Relaxed structures: Pb2HfTiO6

One point defect at a time was put into Pb2HfTiO6: O vacancy (next to 1 Hf and 1 Ti); O vacancy (next to 2 Hf). The perfect cell has 30 atoms. Its lattice was held, and the atoms relaxed.

A neutral O vacancy (next to 1 Hf and 1 Ti) in Pb2HfTiO6 (P4mm), 30-atom cell, relaxed in PBEsol (Quantum ESPRESSO):
29
Lattice="5.6232 0 4.1929 0 5.6232 4.1929 -5.6232 -5.6232 4.1929" pbc="T T T"
O -0.001 -0.025 0.492
Ti 0.027 -0.031 2.269
Hf -2.831 -2.793 2.367
O -1.371 -1.355 2.636
O 1.398 1.351 2.596
Pb -2.762 0.047 4.191
Pb 2.962 0.118 4.173
Pb -0.043 -2.865 4.255
Pb -0.053 2.696 4.271
O -2.69 -2.911 4.597
O 2.787 2.813 4.568
O -0.037 0.065 4.704
Ti 0.012 -0.012 6.466
Hf -2.886 -2.741 6.558
Hf 2.794 2.837 6.567
O -4.269 -1.368 6.795
O -1.374 -1.375 6.796
O -1.369 1.365 6.809
O 1.363 1.366 6.833
O 4.277 1.383 6.789
O 1.357 4.258 6.801
O 4.222 4.317 6.792
O 1.345 -1.371 6.852
Pb -0.142 -2.999 8.336
Pb -2.669 0.07 8.508
O 2.884 2.747 8.769
O -0.142 0.151 8.955
Ti 0.053 -0.049 10.703
O 1.332 1.381 10.991

A neutral O vacancy (next to 2 Hf) in Pb2HfTiO6 (P4mm), 30-atom cell, relaxed in PBEsol (Quantum ESPRESSO):
29
Lattice="5.6232 0 4.1929 0 5.6232 4.1929 -5.6232 -5.6232 4.1929" pbc="T T T"
O 0.018 0.018 0.504
Hf -2.826 -2.826 2.262
Ti -0.005 -0.005 2.281
O 1.343 1.343 2.572
O -1.396 -1.396 2.688
Pb -0.027 -2.806 4.234
Pb -2.806 -0.027 4.234
Pb 2.797 -0.013 4.194
Pb -0.013 2.797 4.194
O 2.705 2.705 4.566
O 0.071 0.071 4.718
Ti -0.004 -0.004 6.485
O -1.362 -1.362 6.567
Hf 2.802 2.802 6.555
O -1.481 -4.346 6.655
O -4.346 -1.481 6.655
Hf -2.733 -2.733 6.79
O 1.393 -1.375 6.837
O 4.231 1.335 6.831
O -1.375 1.393 6.837
O 1.335 4.231 6.831
O 4.235 4.235 6.837
O 1.364 1.364 6.886
Pb 0.383 -2.806 8.684
Pb -2.806 0.383 8.684
O 2.829 2.829 8.73
O -0.048 -0.048 8.859
Ti -0.005 -0.005 10.631
O 1.35 1.35 10.901
